Crystal record: Hf5O4N (R-3m)

Hf5O4N was derived from Hf5C4N (R-3m; itself made from HfC by substitution) by replacing C by O.

How was it computed?
The geometry is from r2SCAN (VASP, 520 eV cutoff) under symmetry constraints. Values from PBEsol (VASP) follow a separate relaxation.

Computing times, on virtual CPUs of a shared Intel Xeon server
Method | k-points | One run
r2SCAN (VASP) | 10×10×10 | 4.4 min on 4 CPUs
PBEsol (VASP) | 10×10×10 | 4.1 min on 2 CPUs
revTPSS (VASP) | 10×10×10 | 6 min on 4 CPUs
One run is the wall time to compute the 10-atom cell from scratch, at fixed geometry with those k-points, plus any analysis of its bands, orbitals and charges, which differs between methods.

A machine-learned potential finds that this structure, once disturbed, distorts and gains at least 262 meV per atom. The density of states is a broadened average over interpolated bands, and can be 20% or more from the value at the Fermi level itself.

Where are the atoms?
The crystal is trigonal (R-3m). Its primitive cell in POSCAR format:
Hf5O4N
1.0
-3.0148 0 0
1.5074 -2.6109 0
-1.5074 0.8703 14.9082
O N Hf
4 1 5
Direct
0.2987 0.7013 0.1039
0.8945 0.1055 0.3166
0.1055 0.8945 0.6834
0.7013 0.2987 0.8961
0.5 0.5 0.5
0 0 0
0.5973 0.4027 0.2081
0.1955 0.8045 0.4134
0.8045 0.1955 0.5866
0.4027 0.5973 0.7919

What does the calculation predict?
Method | Formation energy (eV/atom) | Volume per atom (Å³) | Density of states at E_F (states/eV per atom)
r2SCAN | −2.233 | 11.74 | 0.34
PBEsol | −2.216 | 11.46 | 0.40

It has no band gap in r2SCAN, and the states at the Fermi level are mainly Hf d. The machine-learned potential MACE-MPA-0 has no result, as it relaxes the crystal to another structure.